Co2MoSi3 (P-4m2)

Co2MoSi3 was derived from Co2WSi3 (P-4m2; itself made from CoSi2 by substitution) by replacing W by Mo.

Our DFT code relaxed the cell in r2SCAN, with our DFT code's soft PAW datasets, plane waves to 500 eV, Gaussian smearing of 0.1 eV. A copy was also relaxed with PBEsol (our DFT code), the hybrid HISS+SOC (our DFT code) and the machine-learned potential PET-OMat-S.

Computing times, on virtual CPUs of a shared AMD EPYC server
Method | k-points | One run
r2SCAN (our DFT code) | 10×10×7 | 49 s on 1 CPU
PBEsol (our DFT code) | 10×10×7 | 28 s on 1 CPU
r2SCAN (our DFT code, second run) | 10×10×7 | 25 s on 1 CPU
MVS (VASP) | 10×10×7 | not given
HSE06 (our DFT code) | 10×10×7 | 48 s on 6 CPUs
HISS+SOC (our DFT code) | 10×10×7 | 5.5 min on 16 CPUs
PET-OMat-S | n/a | under 1 s on 1 CPU
One run is the wall time to compute the 6-atom cell from scratch, at fixed geometry with those k-points, plus any analysis of its bands, orbitals and charges, which differs between methods.

The properties listed below are for a state with no moment on Co. HISS is a doubly range-separated hybrid on PBE, with exact exchange only at middle range. The density of states is a broadened average over interpolated bands, and can be 20% or more from the value at the Fermi level itself.

Tetragonal, P-4m2 (No. 115), with a = 3.836 Å, c = 5.440 Å
Si 1c (1/2, 1/2, 1/2), 1a (0, 0, 0), 1d (0, 0, 1/2)
Co 2g (0, 1/2, 0.247)
Mo 1b (1/2, 1/2, 0)

Formation energy (eV/atom): r2SCAN gives −0.352, PBEsol gives −0.481, PET-OMat-S gives −0.357
Volume per atom (Å³): r2SCAN gives 13.34, PBEsol gives 13.25, HISS+SOC gives 12.97, PET-OMat-S gives 13.62
Bulk modulus (GPa): PBEsol gives 209, PET-OMat-S gives 184
Density of states at E_F (states/eV per atom): r2SCAN gives 0.03, PBEsol gives 0.05
Shear modulus (GPa): PBEsol gives 105, PET-OMat-S gives 84
Debye temperature from elasticity (K): PBEsol gives 577, PET-OMat-S gives 517
Highest phonon at Γ (cm⁻¹): r2SCAN gives 413, PBEsol gives 408, PET-OMat-S gives 377

It has no band gap in r2SCAN, and the states at the Fermi level are mainly Mo d, Si p and Co d.

At 0 K, r2SCAN finds no imaginary vibration at the zone centre.